Relaxed structures: Sn7Si

Biaxial strain was applied to Sn7Si in the (001) plane. Positive strain is tensile. Indices refer to the conventional cell of the ordered crystal (Cm). On the hexagonal axes of the simpler crystal in which Sn and Si aren't told apart, (001) is of the type {10-11}. The atoms and the rest of the lattice relaxed, so that the only stress is the imposed one.

Sn7Si (Cm), relaxed in PBEsol (VASP):
{"group": "Cm", "cell": {"a": 16.762, "b": 4.513, "c": 7.818, "beta": 117.67}, "sites": [["Si", "2a", 0.0306, 0.5, 0.867], ["Sn", "2a", 0.0309, 0, 0.3612], ["Sn", "2a", 0.209, 0.5, 0.0467], ["Sn", "2a", 0.2193, 0, 0.5492], ["Sn", "2a", 0.2772, 0, 0.9448], ["Sn", "2a", 0.287, 0.5, 0.4525], ["Sn", "2a", 0.468, 0, 0.12], ["Sn", "2a", 0.4781, 0.5, 0.6587]]}

Sn7Si (Cm), -1.5% biaxial strain in the (001) plane, relaxed in PBEsol (VASP):
{"group": "Cm", "cell": {"a": 16.511, "b": 4.445, "c": 7.857, "beta": 116.88}, "sites": [["Si", "2a", 0.0306, 0.5, 0.8679], ["Sn", "2a", 0.0305, 0, 0.3622], ["Sn", "2a", 0.2091, 0.5, 0.0484], ["Sn", "2a", 0.2193, 0, 0.5507], ["Sn", "2a", 0.2771, 0, 0.9415], ["Sn", "2a", 0.2871, 0.5, 0.4491], ["Sn", "2a", 0.468, 0, 0.1206], ["Sn", "2a", 0.4782, 0.5, 0.6596]]}

Sn7Si (Cm), -0.75% biaxial strain in the (001) plane, relaxed in PBEsol (VASP):
{"group": "Cm", "cell": {"a": 16.636, "b": 4.479, "c": 7.837, "beta": 117.28}, "sites": [["Si", "2a", 0.0306, 0.5, 0.8674], ["Sn", "2a", 0.0307, 0, 0.3616], ["Sn", "2a", 0.209, 0.5, 0.0476], ["Sn", "2a", 0.2193, 0, 0.5501], ["Sn", "2a", 0.2771, 0, 0.9432], ["Sn", "2a", 0.287, 0.5, 0.4509], ["Sn", "2a", 0.468, 0, 0.1202], ["Sn", "2a", 0.4781, 0.5, 0.659]]}

Sn7Si (Cm), +0.75% biaxial strain in the (001) plane, relaxed in PBEsol (VASP):
{"group": "Cm", "cell": {"a": 16.751, "b": 4.547, "c": 7.799, "beta": 117.18}, "sites": [["Si", "2a", 0.0306, 0.5, 0.1946], ["Sn", "2a", 0.0311, 0, 0.701], ["Sn", "2a", 0.2089, 0.5, 0.3724], ["Sn", "2a", 0.2193, 0, 0.8905], ["Sn", "2a", 0.2773, 0, 0.6084], ["Sn", "2a", 0.2868, 0.5, 0.1198], ["Sn", "2a", 0.4681, 0, 0.816], ["Sn", "2a", 0.4779, 0.5, 0.2973]]}

Sn7Si (Cm), +1.5% biaxial strain in the (001) plane, relaxed in PBEsol (VASP):
{"group": "Cm", "cell": {"a": 16.708, "b": 4.58, "c": 7.78, "beta": 116.47}, "sites": [["Si", "2a", 0.0306, 0.5, 0.1949], ["Sn", "2a", 0.0312, 0, 0.7015], ["Sn", "2a", 0.2088, 0.5, 0.3734], ["Sn", "2a", 0.2193, 0, 0.8916], ["Sn", "2a", 0.2774, 0, 0.6071], ["Sn", "2a", 0.2868, 0.5, 0.1183], ["Sn", "2a", 0.4681, 0, 0.816], ["Sn", "2a", 0.4778, 0.5, 0.2972]]}

Sn7Si (Cm), +1.5% biaxial strain in the (001) plane, other dimensions held, relaxed in PBEsol (VASP):
{"group": "Cm", "cell": {"a": 16.874, "b": 4.58, "c": 7.843, "beta": 117.12}, "sites": [["Si", "2a", 0.0308, 0.5, 0.1947], ["Sn", "2a", 0.0312, 0, 0.7012], ["Sn", "2a", 0.209, 0.5, 0.3728], ["Sn", "2a", 0.2193, 0, 0.8905], ["Sn", "2a", 0.2774, 0, 0.6086], ["Sn", "2a", 0.2866, 0.5, 0.1194], ["Sn", "2a", 0.4681, 0, 0.8159], ["Sn", "2a", 0.4776, 0.5, 0.2969]]}
